Relaxed structures: GaAl3P3As

One point defect at a time was put into GaAl3P3As: P-on-Al antisite (next to 1 As and 3 P); Ga-on-Al antisite (next to 1 As and 3 P); P-on-Ga antisite. The perfect cell has 32 atoms. Its lattice was held, and the atoms relaxed.

GaAl3P3As (Amm2), relaxed in r2SCAN (VASP):
{"group": "Amm2", "cell": {"a": 3.904, "b": 7.807, "c": 11.029}, "sites": [["Al", "2b", 0.5, 0, 0.9998], ["Al", "4d", 0, 0.2444, 0.7478], ["As", "2a", 0, 0, 0.3741], ["Ga", "2b", 0.5, 0, 0.5044], ["P", "2a", 0, 0, 0.8755], ["P", "4e", 0.5, 0.2495, 0.1253]]}

A neutral P-on-Al antisite (next to 1 As and 3 P) in GaAl3P3As (Amm2), 32-atom cell, relaxed in r2SCAN (VASP):
32
Lattice="-7.8081 0 0 3.904 -7.8069 0 0 0 11.0294" pbc="T T T"
P 0 -0.08 1.249
As -3.904 -3.95 1.45
As 0 -3.909 1.388
P -3.904 -0.024 1.371
Al 0 -1.89 2.748
P -3.904 -5.929 2.85
Al 0 -5.902 2.761
Al -3.904 -1.907 2.819
P -5.874 -1.919 4.13
P -1.934 -1.919 4.13
P -1.893 -5.778 4.162
P 1.893 -5.778 4.162
Ga -1.964 -7.767 5.46
Ga 1.964 -7.767 5.46
Al -5.881 -3.852 5.532
Al -1.928 -3.852 5.532
As 0 -7.795 6.888
As 3.904 -7.806 6.916
P -3.904 -3.907 6.86
P 0 -3.872 6.923
Al -3.904 -5.803 8.289
Al 0 -5.802 8.288
Al -3.904 -2.012 8.262
Al 0 -1.991 8.341
P -1.951 -5.88 9.639
P 1.951 -5.88 9.639
P -5.82 -1.986 9.647
P -1.988 -1.986 9.647
Ga -1.948 -3.948 10.989
Ga 1.948 -3.948 10.989
Al -5.844 -0.035 11.006
Al -1.964 -0.035 11.006

A neutral P-on-Al antisite (next to 1 As and 3 P) in GaAl3P3As (Amm2), 32-atom cell, relaxed in PBEsol (VASP):
32
Lattice="-7.8073 0 0 3.9036 -7.8023 0 0 0 11.0213" pbc="T T T"
P 0 -0.041 1.276
As -3.904 -3.959 1.445
As 0 -3.898 1.386
P -3.904 -0.029 1.369
P -3.904 -5.94 2.839
Al 0 -5.902 2.756
Al -3.904 -1.914 2.817
Al 0 -1.881 2.755
P -1.899 -5.787 4.146
P 1.899 -5.787 4.146
P -5.873 -1.919 4.131
P -1.935 -1.919 4.131
Ga -1.963 -7.764 5.453
Ga 1.963 -7.764 5.453
Al -1.928 -3.858 5.521
Al 1.928 -3.858 5.521
As 0 -7.789 6.878
P -3.904 -3.905 6.851
P 0 -3.871 6.914
As 0 -0.001 6.908
Al -3.904 -5.797 8.283
Al 0 -5.797 8.282
Al -3.904 -2.01 8.257
Al 0 -1.992 8.338
P -1.951 -5.871 9.634
P 1.951 -5.871 9.634
P -5.821 -1.984 9.647
P -1.986 -1.984 9.647
Ga -1.948 -3.944 10.982
Ga 1.948 -3.944 10.982
Al -5.842 -0.028 11.001
Al -1.965 -0.028 11.001

A neutral Ga-on-Al antisite (next to 1 As and 3 P) in GaAl3P3As (Amm2), 32-atom cell, relaxed in r2SCAN (VASP):
32
Lattice="-7.8081 0 0 3.904 -7.8069 0 0 0 11.0294" pbc="T T T"
Al -5.857 0 0.004
Al -1.951 0 0.004
As -3.904 -3.898 1.385
As 0 -3.903 1.389
P -3.904 -0.001 1.373
P 0 0 1.375
Ga -3.904 -5.893 2.777
Al 0 -5.899 2.779
Al -3.904 -1.907 2.785
Al 0 -1.907 2.783
P -1.952 -5.853 4.133
P 1.952 -5.853 4.133
P -5.857 -1.956 4.134
P -1.952 -1.956 4.134
Ga -1.954 -7.805 5.465
Ga 1.954 -7.805 5.465
Al -5.854 -3.904 5.517
Al -1.954 -3.904 5.517
As 0 -7.806 6.901
P -3.904 -3.903 6.889
P 0 -3.906 6.887
As 0 0 6.903
Al -3.904 -5.812 8.296
Al 0 -5.813 8.296
Al -3.904 -1.994 8.296
Al 0 -1.996 8.295
P -1.952 -5.86 9.648
P 1.952 -5.86 9.648
P -5.857 -1.949 9.649
P -1.951 -1.949 9.649
Ga -1.951 -3.906 10.98
Ga 1.951 -3.906 10.98

A neutral Ga-on-Al antisite (next to 1 As and 3 P) in GaAl3P3As (Amm2), 32-atom cell, relaxed in PBEsol (VASP):
32
Lattice="-7.8073 0 0 3.9036 -7.8023 0 0 0 11.0213" pbc="T T T"
Al -5.857 0.001 0.003
Al -1.95 0.001 0.003
P -3.904 -7.798 1.375
As -3.904 -3.899 1.385
As 0 -3.9 1.386
P -3.904 -0.002 1.369
Ga -3.904 -5.892 2.777
Al 0 -5.898 2.779
Al -3.904 -1.904 2.785
Al 0 -1.903 2.781
P -1.956 -5.853 4.129
P 1.956 -5.853 4.129
P -5.856 -1.951 4.133
P -1.951 -1.951 4.133
Ga -1.954 -7.8 5.46
Ga 1.954 -7.8 5.46
Al -5.853 -3.903 5.51
Al -1.954 -3.903 5.51
As 0 -7.801 6.893
P -3.904 -3.901 6.882
P 0 -3.904 6.877
As 0 -0.001 6.896
Al -3.904 -5.806 8.291
Al 0 -5.807 8.291
Al -3.904 -1.994 8.291
Al 0 -1.999 8.29
P -1.952 -5.853 9.643
P 1.952 -5.853 9.643
P -5.856 -1.951 9.644
P -1.951 -1.951 9.644
Ga -1.951 -3.904 10.973
Ga 1.951 -3.904 10.973

A neutral P-on-Ga antisite in GaAl3P3As (Amm2), 32-atom cell, relaxed in r2SCAN (VASP):
{"group": "Cmm2", "cell": {"a": 7.808, "b": 15.614, "c": 11.029}, "sites": [["Al", "2a", 0, 0, 0.0007], ["Al", "2b", 0, 0.5, 0.0016], ["Al", "4e", 0, 0.2486, 0.5014], ["Al", "8f", 0.249, 0.3717, 0.7529], ["Al", "8f", 0.25, 0.377, 0.2523], ["As", "4c", 0.25, 0.25, 0.1248], ["As", "4d", 0.2468, 0, 0.6269], ["Ga", "2a", 0, 0, 0.4911], ["Ga", "4e", 0, 0.2502, 0.995], ["P", "2b", 0, 0.5, 0.4938], ["P", "4c", 0.25, 0.25, 0.6253], ["P", "4d", 0.25, 0, 0.1257], ["P", "4e", 0, 0.1246, 0.8744], ["P", "4e", 0, 0.1254, 0.3744], ["P", "4e", 0, 0.3692, 0.3732], ["P", "4e", 0, 0.3759, 0.8751]]}

A neutral P-on-Ga antisite in GaAl3P3As (Amm2), 32-atom cell, relaxed in PBEsol (VASP):
{"group": "Cmm2", "cell": {"a": 7.807, "b": 15.605, "c": 11.021}, "sites": [["Al", "2a", 0, 0, 0.9998], ["Al", "2b", 0, 0.5, 0.0006], ["Al", "4e", 0, 0.2498, 0.5016], ["Al", "8f", 0.2491, 0.3716, 0.7526], ["Al", "8f", 0.2499, 0.122, 0.2529], ["As", "4c", 0.25, 0.25, 0.1261], ["As", "4d", 0.2449, 0, 0.6242], ["Ga", "2a", 0, 0, 0.4885], ["Ga", "4e", 0, 0.2496, 0.9953], ["P", "2b", 0, 0.5, 0.4949], ["P", "4c", 0.25, 0.25, 0.6247], ["P", "4d", 0.2499, 0, 0.1248], ["P", "4e", 0, 0.1245, 0.8742], ["P", "4e", 0, 0.1265, 0.3743], ["P", "4e", 0, 0.3741, 0.3766], ["P", "4e", 0, 0.3753, 0.8752]]}
